Relaxed structures from a DFT study of interstitial Cl in MoSe2 (P63/mmc)

They can include metastable forms and reference structures, such as a clean host or a free molecule. Learned potentials proposed many of the starting structures, and made any amorphous part.

A periodic cell (ClMo18Se36, charge -1), relaxed in r2SCAN+rVV10:
55
Lattice="9.916 0 0 4.958 8.5875 0 0 0 13.0926" pbc="T T T"
Se 9.918 3.808 1.739
Se 8.253 6.692 1.738
Se 11.579 6.69 1.74
Se 1.732 1.004 1.838
Se 4.962 0.983 1.779
Se 8.194 0.997 1.837
Se 3.328 3.815 1.78
Se 6.593 3.811 1.78
Se 4.957 6.602 1.84
Mo 9.916 1.913 3.428
Mo 8.263 4.773 3.399
Mo 11.564 4.771 3.4
Mo 6.613 7.635 3.428
Mo 9.911 7.635 3.399
Mo 13.211 7.63 3.432
Mo 3.332 1.929 3.482
Mo 6.584 1.93 3.482
Mo 4.96 4.74 3.484
Se 4.96 0.93 5.109
Se 1.653 0.959 5.091
Se 8.268 0.958 5.09
Se 3.28 3.837 5.109
Se 6.641 3.836 5.109
Se 9.917 3.831 5.058
Se 4.961 6.687 5.09
Se 8.274 6.679 5.057
Se 11.553 6.675 5.058
Se 3.321 1.913 8.028
Se 6.6 1.909 8.029
Se 9.913 1.9 7.996
Se 4.957 4.756 8.028
Se 8.233 4.751 7.977
Se 11.593 4.75 7.976
Se 6.605 7.629 7.996
Se 13.22 7.629 7.995
Se 9.913 7.657 7.977
Mo 9.914 3.847 9.602
Mo 8.289 6.658 9.604
Mo 11.541 6.659 9.604
Mo 1.662 0.958 9.655
Mo 4.962 0.953 9.687
Mo 8.261 0.953 9.658
Mo 3.31 3.817 9.686
Mo 6.61 3.815 9.687
Mo 4.957 6.675 9.658
Se 9.917 1.984 11.247
Se 6.68 7.591 11.249
Se 13.141 7.583 11.247
Se 3.295 1.897 11.345
Se 6.62 1.896 11.348
Se 4.956 4.78 11.347
Se 8.28 4.776 11.306
Se 11.546 4.773 11.306
Se 9.912 7.604 11.307
Cl 4.956 8.585 13.09

A periodic cell (ClMo18Se36, charge +1), relaxed in r2SCAN+rVV10:
55
Lattice="9.916 0 0 4.958 8.5875 0 0 0 13.0926" pbc="T T T"
Se 8.264 0.961 1.776
Se 6.611 3.818 1.777
Se 9.923 3.814 1.777
Se 4.966 6.677 1.777
Se 8.264 6.689 1.776
Se 11.565 6.678 1.774
Se 1.594 0.92 1.864
Se 5.015 0.926 1.85
Se 3.31 3.884 1.86
Mo 8.266 4.771 3.425
Mo 13.218 7.629 3.427
Mo 3.303 1.905 3.455
Mo 6.626 1.911 3.457
Mo 9.891 1.911 3.461
Mo 4.972 4.783 3.46
Mo 11.554 4.785 3.457
Mo 6.603 7.608 3.462
Mo 9.921 7.614 3.455
Se 8.26 0.939 5.1
Se 1.648 0.952 5.104
Se 4.964 0.953 5.101
Se 3.307 3.824 5.102
Se 6.631 3.826 5.095
Se 9.906 3.825 5.097
Se 4.945 6.685 5.103
Se 8.268 6.665 5.096
Se 11.58 6.687 5.099
Se 3.311 1.908 8.019
Se 6.663 1.931 8.004
Se 9.864 1.921 8.003
Se 5.008 4.803 8
Se 11.521 4.804 7.996
Se 6.596 7.58 8.001
Se 9.925 7.577 7.998
Se 8.268 4.774 8.09
Se 13.214 7.627 8.085
Mo 1.528 0.88 9.608
Mo 5.098 0.871 9.613
Mo 3.305 3.981 9.607
Mo 8.265 0.986 9.715
Mo 6.592 3.805 9.715
Mo 9.951 3.799 9.711
Mo 4.987 6.662 9.714
Mo 8.266 6.72 9.711
Mo 11.534 6.658 9.712
Se 3.312 1.912 10.814
Se 6.603 1.892 11.371
Se 9.927 1.886 11.367
Se 4.941 4.768 11.371
Se 8.269 4.773 11.358
Se 11.582 4.769 11.377
Se 6.598 7.649 11.367
Se 9.925 7.64 11.378
Se 13.213 7.624 11.358
Cl 3.261 1.925 12.896

A periodic cell (ClMo18Se36, charge +1), relaxed in r2SCAN+rVV10:
55
Lattice="9.916 0 0 4.958 8.5875 0 0 0 13.0926" pbc="T T T"
Se 1.589 0.994 1.756
Se 4.923 0.993 1.759
Se 8.215 1.001 1.764
Se 6.565 3.83 1.812
Se 9.858 3.834 1.8
Se 3.254 3.854 1.756
Se 4.915 6.716 1.755
Se 11.516 6.721 1.752
Se 8.205 6.744 2.046
Mo 3.252 1.927 3.408
Mo 6.547 1.936 3.437
Mo 9.877 1.942 3.433
Mo 4.906 4.807 3.424
Mo 11.508 4.809 3.42
Mo 13.171 7.653 3.403
Mo 8.211 4.749 3.504
Mo 6.49 7.707 3.473
Mo 9.927 7.702 3.466
Se 1.605 1.019 5.1
Se 4.904 1.011 5.1
Se 8.218 0.977 5.067
Se 3.25 3.843 5.057
Se 6.53 3.834 5.113
Se 9.896 3.836 5.111
Se 4.878 6.705 5.094
Se 8.216 6.736 5.109
Se 11.551 6.708 5.088
Se 6.596 1.877 8.009
Se 9.9 1.88 8.01
Se 8.25 4.747 8.008
Se 4.907 4.779 8.018
Se 11.586 4.783 8.02
Se 6.561 7.656 7.994
Se 9.942 7.654 7.997
Se 3.29 1.919 8.051
Se 13.212 7.641 8.063
Mo 6.518 3.772 9.637
Mo 9.987 3.768 9.646
Mo 8.252 6.758 9.597
Mo 1.623 0.956 9.68
Mo 4.961 0.954 9.684
Mo 8.253 0.976 9.707
Mo 3.293 3.837 9.712
Mo 4.962 6.674 9.695
Mo 11.554 6.676 9.697
Se 8.244 4.752 11.011
Se 3.288 1.896 11.349
Se 9.892 7.647 11.315
Se 6.612 7.657 11.314
Se 6.582 1.906 11.358
Se 9.917 1.9 11.364
Se 4.949 4.762 11.362
Se 11.552 4.767 11.366
Se 13.214 7.631 11.357
Cl 8.198 5.675 13.061

A periodic cell (ClMo18Se36, charge +1), relaxed in r2SCAN+rVV10:
55
Lattice="9.916 0 0 4.958 8.5875 0 0 0 13.0926" pbc="T T T"
Se 1.641 1.01 1.442
Se 6.552 3.783 1.433
Se 9.96 3.79 1.431
Se 4.902 6.662 1.446
Se 4.957 0.994 1.451
Se 8.263 0.954 1.516
Se 3.291 3.814 1.525
Se 8.258 6.7 1.462
Se 11.604 6.674 1.455
Mo 8.254 4.637 3.028
Mo 6.577 1.915 3.143
Mo 9.939 1.927 3.142
Mo 4.966 4.781 3.148
Mo 6.473 7.713 3.061
Mo 10.026 7.703 3.08
Mo 3.295 1.874 3.156
Mo 11.532 4.79 3.151
Mo 13.215 7.604 3.159
Se 8.242 6.685 4.311
Se 1.633 0.957 4.82
Se 4.965 0.954 4.819
Se 8.265 0.966 4.796
Se 3.297 3.819 4.8
Se 6.627 3.807 4.778
Se 9.887 3.816 4.792
Se 4.961 6.691 4.811
Se 11.561 6.695 4.819
Cl 8.167 6.154 6.361
Se 3.294 1.865 8.306
Se 6.593 1.873 8.305
Se 9.918 1.873 8.308
Se 4.956 4.733 8.302
Se 11.554 4.734 8.302
Se 13.215 7.593 8.299
Se 6.579 7.629 8.373
Se 9.924 7.617 8.355
Se 8.256 4.662 8.464
Mo 1.639 0.936 9.987
Mo 4.958 0.929 9.978
Mo 8.259 0.925 9.954
Mo 3.3 3.788 9.951
Mo 6.572 3.761 10.004
Mo 9.948 3.76 10.006
Mo 4.945 6.642 9.976
Mo 11.572 6.644 9.971
Mo 8.26 6.661 10.009
Se 3.301 1.885 11.619
Se 6.609 1.855 11.632
Se 9.898 1.856 11.638
Se 4.927 4.733 11.63
Se 8.256 4.723 11.645
Se 11.586 4.74 11.629
Se 6.588 7.604 11.641
Se 9.922 7.604 11.636
Se 13.213 7.607 11.615

A periodic cell (ClMo38Se76, charge -1), relaxed in r2SCAN+rVV10:
115
Lattice="-11.5687 -8.5875 0 -13.2214 5.725 0 -6.6107 0 -13.0926" pbc="T T T"
Se -24.796 -4.757 -11.418
Se -21.485 -4.778 -11.393
Se -18.177 -4.797 -11.398
Se -14.865 -4.779 -11.4
Se -26.451 -1.889 -11.395
Se -23.133 -1.9 -11.428
Se -19.827 -1.91 -11.418
Se -16.526 -1.914 -11.433
Se -13.206 -1.895 -11.432
Se -9.881 -1.883 -11.397
Se -24.778 0.969 -11.417
Se -21.469 0.966 -11.391
Se -18.191 0.966 -11.396
Se -14.883 0.971 -11.432
Se -11.553 0.975 -11.397
Se -16.554 3.841 -11.396
Se -16.458 -7.59 -11.277
Se -8.327 1.003 -11.276
Se -19.828 3.745 -11.274
Mo -23.139 -3.799 -9.756
Mo -16.521 -3.811 -9.755
Mo -13.216 -3.796 -9.761
Mo -21.485 -0.956 -9.756
Mo -18.166 -0.957 -9.76
Mo -24.777 -0.945 -9.757
Mo -14.871 -0.946 -9.779
Mo -11.565 -0.941 -9.754
Mo -16.528 1.913 -9.752
Mo -13.231 1.913 -9.763
Mo -18.175 -6.662 -9.683
Mo -14.825 -6.643 -9.669
Mo -26.444 -3.809 -9.749
Mo -19.826 -3.811 -9.748
Mo -8.268 -0.95 -9.681
Mo -23.132 1.919 -9.747
Mo -19.829 1.858 -9.665
Mo -9.96 1.945 -9.666
Mo -18.17 4.772 -9.68
Se -11.569 -4.756 -8.103
Se -21.491 -4.717 -8.064
Se -18.17 -4.737 -8.072
Se -14.858 -4.714 -8.068
Se -26.395 -1.912 -8.068
Se -23.133 -1.9 -8.1
Se -19.822 -1.901 -8.103
Se -16.511 -1.901 -8.107
Se -13.223 -1.889 -8.109
Se -9.939 -1.909 -8.072
Se -21.513 0.924 -8.062
Se -18.145 0.92 -8.064
Se -14.876 0.952 -8.11
Se -11.616 0.953 -8.068
Se -16.503 3.806 -8.07
Se -13.221 3.819 -8.106
Se -16.502 -7.613 -8.028
Se -8.277 0.973 -8.027
Se -19.831 3.799 -8.026
Se -11.57 -6.661 -5.066
Se -23.124 -3.835 -5.065
Se -14.898 4.751 -5.065
Se -18.18 -6.681 -4.987
Se -14.898 -6.668 -5.022
Se -19.785 -3.815 -5.025
Se -16.525 -3.814 -4.983
Se -13.256 -3.783 -5.028
Se -9.888 -3.787 -5.031
Se -21.462 -0.954 -5.021
Se -18.178 -0.973 -4.983
Se -14.89 -0.961 -4.985
Se -11.579 -0.961 -4.989
Se -8.268 -0.963 -4.992
Se -5.006 -0.95 -5.025
Se -19.832 1.894 -4.989
Se -16.543 1.852 -5.024
Se -13.231 1.874 -5.021
Se -9.91 1.855 -5.029
Mo -13.231 -7.634 -3.413
Mo -21.441 -4.807 -3.427
Mo -11.572 -4.72 -3.427
Mo -23.133 -1.912 -3.411
Mo -16.576 3.78 -3.424
Mo -13.226 3.8 -3.41
Mo -18.17 -4.775 -3.33
Mo -14.873 -4.775 -3.341
Mo -8.269 -4.782 -3.346
Mo -19.836 -1.921 -3.338
Mo -16.53 -1.916 -3.314
Mo -13.235 -1.905 -3.332
Mo -9.916 -1.907 -3.336
Mo -6.624 -1.917 -3.335
Mo -18.185 0.933 -3.331
Mo -14.88 0.949 -3.338
Mo -11.575 0.949 -3.344
Mo -8.262 0.937 -3.336
Mo -4.957 0.947 -3.344
Se -11.573 -6.608 -1.818
Se -23.074 -3.865 -1.817
Se -14.943 4.727 -1.816
Se -14.847 -6.704 -1.697
Se -19.848 -3.838 -1.695
Se -16.518 -3.833 -1.66
Se -13.209 -3.828 -1.697
Se -9.932 -3.828 -1.701
Se -6.623 -3.832 -1.675
Se -21.519 -0.979 -1.695
Se -18.195 -0.967 -1.66
Se -11.574 -0.952 -1.674
Se -8.268 -0.963 -1.664
Se -4.95 -0.974 -1.698
Se -14.875 -0.948 -1.66
Se -16.536 1.917 -1.693
Se -13.224 1.935 -1.695
Se -9.916 1.916 -1.7
Se -6.605 1.895 -1.674
Cl 0 0 0

A periodic cell (ClMo38Se76, charge +1), relaxed in r2SCAN+rVV10:
115
Lattice="-11.5687 -8.5875 0 -13.2214 5.725 0 -6.6107 0 -13.0926" pbc="T T T"
Se -16.543 -7.617 -11.434
Se -24.805 -4.752 -11.442
Se -21.505 -4.77 -11.429
Se -18.193 -4.753 -11.449
Se -14.865 -4.742 -11.424
Se -26.446 -1.882 -11.427
Se -23.155 -1.882 -11.399
Se -19.868 -1.889 -11.427
Se -16.547 -1.883 -11.445
Se -13.224 -1.895 -11.391
Se -18.226 0.981 -11.421
Se -14.891 0.968 -11.437
Se -11.589 0.955 -11.399
Se -8.277 0.955 -11.399
Se -19.867 3.83 -11.39
Se -16.549 3.835 -11.445
Se -24.793 0.95 -11.32
Se -21.519 0.946 -11.318
Se -9.935 -1.868 -11.067
Mo -14.889 -6.661 -9.777
Mo -18.193 -6.649 -9.772
Mo -26.463 -3.801 -9.783
Mo -23.157 -3.807 -9.77
Mo -19.843 -3.805 -9.781
Mo -16.544 -3.795 -9.787
Mo -18.203 -0.941 -9.777
Mo -14.9 -0.941 -9.77
Mo -16.547 1.927 -9.783
Mo -13.241 1.935 -9.771
Mo -9.932 1.917 -9.75
Mo -18.191 4.783 -9.768
Mo -13.24 -3.798 -9.717
Mo -24.817 -0.96 -9.717
Mo -21.494 -0.964 -9.716
Mo -11.662 -0.898 -9.66
Mo -8.209 -0.897 -9.659
Mo -19.852 1.925 -9.716
Mo -23.157 1.863 -9.607
Se -16.538 -7.608 -8.122
Se -14.919 -4.761 -8.108
Se -21.496 -4.748 -8.116
Se -18.187 -4.742 -8.123
Se -26.489 -1.914 -8.101
Se -23.156 -1.928 -8.077
Se -19.825 -1.921 -8.1
Se -16.555 -1.895 -8.124
Se -18.175 0.957 -8.108
Se -14.9 0.977 -8.124
Se -11.605 1.027 -8.064
Se -8.257 1.029 -8.062
Se -16.534 3.829 -8.123
Se -13.248 3.839 -8.12
Se -11.632 -4.797 -8.018
Se -13.297 -1.894 -8.05
Se -9.935 -1.865 -8.008
Se -21.462 0.924 -8.019
Se -19.794 3.831 -8.05
Se -4.985 -0.919 -5.084
Se -16.506 1.86 -5.09
Se -14.802 4.802 -5.084
Se -18.185 -6.668 -4.994
Se -14.852 -6.661 -5.015
Se -11.52 -6.675 -4.992
Se -19.824 -3.85 -4.971
Se -23.091 -3.83 -4.985
Se -16.514 -3.843 -4.977
Se -13.192 -3.843 -4.973
Se -9.91 -3.831 -4.971
Se -21.473 -0.982 -4.972
Se -18.187 -1.038 -5.038
Se -14.833 -1.036 -5.036
Se -11.539 -0.98 -4.969
Se -8.266 -0.96 -4.985
Se -19.876 1.893 -5.05
Se -13.136 1.892 -5.05
Se -9.882 1.892 -4.971
Mo -16.505 3.879 -3.504
Mo -13.19 -7.63 -3.376
Mo -6.585 -1.928 -3.379
Mo -18.249 0.886 -3.443
Mo -14.764 0.886 -3.441
Mo -4.947 0.962 -3.377
Mo -13.205 3.794 -3.377
Mo -21.465 -4.797 -3.306
Mo -18.167 -4.784 -3.312
Mo -14.852 -4.782 -3.324
Mo -11.547 -4.79 -3.309
Mo -8.253 -4.785 -3.327
Mo -23.122 -1.93 -3.317
Mo -19.816 -1.944 -3.322
Mo -16.509 -1.917 -3.346
Mo -13.2 -1.94 -3.322
Mo -9.893 -1.93 -3.31
Mo -11.538 0.94 -3.325
Mo -8.236 0.939 -3.315
Se -16.506 1.875 -2.086
Se -4.915 -0.95 -1.776
Se -14.876 4.771 -1.773
Se -14.854 -6.707 -1.695
Se -11.563 -6.709 -1.665
Se -23.147 -3.851 -1.671
Se -16.505 -3.818 -1.666
Se -6.576 -3.833 -1.706
Se -21.467 -0.974 -1.66
Se -18.165 -0.959 -1.696
Se -14.851 -0.959 -1.695
Se -11.549 -0.971 -1.657
Se -8.211 -0.985 -1.673
Se -13.214 1.891 -1.704
Se -6.572 1.887 -1.665
Se -19.818 -3.838 -1.644
Se -13.204 -3.839 -1.65
Se -9.892 -3.838 -1.648
Se -9.891 1.88 -1.648
Cl -16.526 2.802 -0.041

A periodic cell (ClMo18Se36, charge +1), relaxed in HSE06:
55
Lattice="9.916 0 0 4.958 8.5875 0 0 0 13.0926" pbc="T T T"
Se 1.587 0.994 1.785
Se 4.923 0.993 1.786
Se 8.215 1.002 1.794
Se 6.566 3.833 1.829
Se 9.855 3.835 1.823
Se 3.252 3.855 1.786
Se 4.912 6.717 1.782
Se 11.517 6.721 1.779
Se 8.207 6.732 2.045
Mo 3.251 1.924 3.412
Mo 6.545 1.939 3.439
Mo 9.878 1.944 3.438
Mo 4.907 4.806 3.426
Mo 11.503 4.809 3.423
Mo 13.169 7.652 3.408
Mo 8.207 4.746 3.507
Mo 6.493 7.703 3.47
Mo 9.92 7.699 3.465
Se 8.216 0.978 5.046
Se 3.249 3.844 5.036
Se 1.604 1.017 5.08
Se 4.905 1.011 5.078
Se 6.528 3.833 5.094
Se 9.896 3.836 5.093
Se 4.876 6.705 5.072
Se 8.214 6.735 5.084
Se 11.55 6.709 5.067
Se 6.596 1.88 8.031
Se 9.901 1.879 8.03
Se 8.25 4.747 8.035
Se 4.907 4.777 8.041
Se 11.588 4.781 8.041
Se 6.559 7.657 8.012
Se 9.943 7.657 8.015
Se 3.289 1.918 8.073
Se 13.212 7.64 8.084
Mo 6.524 3.777 9.645
Mo 9.984 3.771 9.646
Mo 8.254 6.761 9.594
Mo 1.621 0.952 9.677
Mo 4.964 0.954 9.679
Mo 8.254 0.979 9.703
Mo 3.294 3.837 9.707
Mo 4.965 6.673 9.692
Mo 11.551 6.676 9.692
Se 8.249 4.764 11.012
Se 3.288 1.895 11.319
Se 6.581 1.904 11.331
Se 9.918 1.9 11.336
Se 4.945 4.762 11.337
Se 11.554 4.767 11.338
Se 9.89 7.648 11.292
Se 13.213 7.631 11.326
Se 6.613 7.652 11.295
Cl 8.218 5.678 13.06

A periodic cell (ClMo18Se36, charge -1), relaxed in HSE06:
55
Lattice="9.916 0 0 4.958 8.5875 0 0 0 13.0926" pbc="T T T"
Se 4.962 0.984 1.809
Se 3.329 3.813 1.81
Se 6.591 3.81 1.811
Se 9.917 3.807 1.769
Se 8.253 6.691 1.768
Se 11.577 6.689 1.77
Se 1.727 1.001 1.854
Se 8.198 0.994 1.854
Se 4.956 6.608 1.856
Mo 9.915 1.912 3.431
Mo 8.262 4.772 3.406
Mo 11.562 4.77 3.406
Mo 6.612 7.634 3.431
Mo 9.91 7.633 3.406
Mo 13.208 7.628 3.435
Mo 3.327 1.926 3.486
Mo 6.587 1.927 3.486
Mo 4.959 4.744 3.488
Se 9.916 3.83 5.039
Se 8.273 6.678 5.038
Se 11.552 6.674 5.039
Se 4.961 0.928 5.089
Se 1.652 0.957 5.071
Se 8.27 0.957 5.07
Se 3.279 3.838 5.09
Se 6.641 3.837 5.09
Se 4.96 6.69 5.071
Se 3.322 1.913 8.047
Se 6.601 1.909 8.048
Se 9.913 1.898 8.016
Se 11.594 4.749 7.996
Se 4.957 4.757 8.047
Se 8.232 4.751 7.996
Se 6.604 7.631 8.016
Se 13.222 7.63 8.015
Se 9.913 7.659 7.997
Mo 9.915 3.843 9.598
Mo 8.287 6.661 9.6
Mo 11.546 6.662 9.6
Mo 1.665 0.959 9.651
Mo 4.964 0.954 9.68
Mo 8.261 0.954 9.655
Mo 3.312 3.818 9.68
Mo 6.611 3.815 9.68
Mo 4.959 6.675 9.655
Se 9.917 1.979 11.23
Se 6.676 7.594 11.232
Se 13.146 7.586 11.231
Se 3.296 1.899 11.316
Se 6.621 1.896 11.318
Se 4.956 4.78 11.318
Se 8.283 4.777 11.275
Se 11.545 4.774 11.276
Se 9.912 7.604 11.277
Cl 4.957 8.586 13.089

A periodic cell (ClMo18Se36, charge +1), relaxed in DD-RSH-CAM:
55
Lattice="9.916 0 0 4.958 8.5875 0 0 0 13.0926" pbc="T T T"
Se 1.587 0.995 1.782
Se 4.923 0.993 1.784
Se 8.215 1.002 1.792
Se 6.567 3.833 1.827
Se 9.855 3.835 1.821
Se 3.252 3.855 1.784
Se 4.911 6.717 1.78
Se 11.517 6.722 1.777
Se 8.207 6.731 2.048
Mo 3.251 1.924 3.411
Mo 6.544 1.938 3.438
Mo 9.878 1.943 3.437
Mo 4.906 4.806 3.425
Mo 11.503 4.809 3.422
Mo 13.169 7.652 3.407
Mo 8.207 4.745 3.508
Mo 6.492 7.704 3.469
Mo 9.921 7.699 3.464
Se 8.217 0.978 5.046
Se 3.249 3.844 5.036
Se 1.604 1.018 5.08
Se 4.905 1.011 5.079
Se 6.528 3.833 5.095
Se 9.897 3.835 5.094
Se 4.877 6.705 5.073
Se 8.214 6.736 5.084
Se 11.55 6.709 5.067
Se 6.596 1.88 8.031
Se 9.901 1.878 8.03
Se 8.249 4.747 8.035
Se 4.907 4.777 8.04
Se 11.588 4.781 8.04
Se 6.559 7.657 8.011
Se 9.943 7.657 8.014
Se 3.289 1.918 8.073
Se 13.212 7.64 8.084
Mo 6.523 3.776 9.645
Mo 9.985 3.771 9.647
Mo 8.254 6.762 9.593
Mo 1.621 0.952 9.678
Mo 4.964 0.955 9.68
Mo 8.254 0.979 9.704
Mo 3.294 3.837 9.709
Mo 4.965 6.674 9.693
Mo 11.552 6.676 9.694
Se 8.249 4.765 11.01
Se 3.288 1.894 11.321
Se 6.581 1.904 11.334
Se 9.919 1.899 11.338
Se 4.944 4.762 11.339
Se 11.554 4.766 11.339
Se 9.89 7.648 11.293
Se 13.213 7.631 11.328
Se 6.613 7.652 11.296
Cl 8.217 5.679 13.061

A periodic cell (ClMo18Se36, charge -1), relaxed in DD-RSH-CAM:
55
Lattice="9.916 0 0 4.958 8.5875 0 0 0 13.0926" pbc="T T T"
Se 4.962 0.984 1.807
Se 3.329 3.814 1.809
Se 6.591 3.81 1.809
Se 9.917 3.807 1.767
Se 8.253 6.691 1.767
Se 11.577 6.689 1.769
Se 1.727 1.001 1.853
Se 8.198 0.994 1.853
Se 4.956 6.608 1.855
Mo 9.915 1.912 3.43
Mo 8.262 4.772 3.405
Mo 11.561 4.77 3.405
Mo 6.612 7.634 3.43
Mo 9.909 7.633 3.405
Mo 13.208 7.628 3.435
Mo 3.327 1.926 3.485
Mo 6.587 1.927 3.486
Mo 4.959 4.744 3.488
Se 9.916 3.831 5.039
Se 8.273 6.678 5.038
Se 11.552 6.674 5.039
Se 4.961 0.928 5.089
Se 1.652 0.958 5.071
Se 8.27 0.957 5.07
Se 3.279 3.838 5.09
Se 6.642 3.837 5.091
Se 4.961 6.689 5.071
Se 3.322 1.913 8.047
Se 6.601 1.909 8.048
Se 9.913 1.898 8.016
Se 11.594 4.749 7.996
Se 4.957 4.757 8.047
Se 8.232 4.751 7.996
Se 6.604 7.63 8.016
Se 13.222 7.63 8.015
Se 9.913 7.659 7.997
Mo 9.915 3.844 9.599
Mo 8.287 6.661 9.601
Mo 11.546 6.662 9.6
Mo 1.665 0.959 9.652
Mo 4.964 0.954 9.681
Mo 8.261 0.954 9.656
Mo 3.312 3.818 9.681
Mo 6.611 3.815 9.681
Mo 4.959 6.675 9.656
Se 9.917 1.979 11.231
Se 6.676 7.594 11.233
Se 13.146 7.586 11.232
Se 3.296 1.898 11.317
Se 6.621 1.896 11.319
Se 4.956 4.78 11.319
Se 8.282 4.777 11.277
Se 11.545 4.774 11.278
Se 9.912 7.604 11.279
Cl 4.957 8.586 13.089
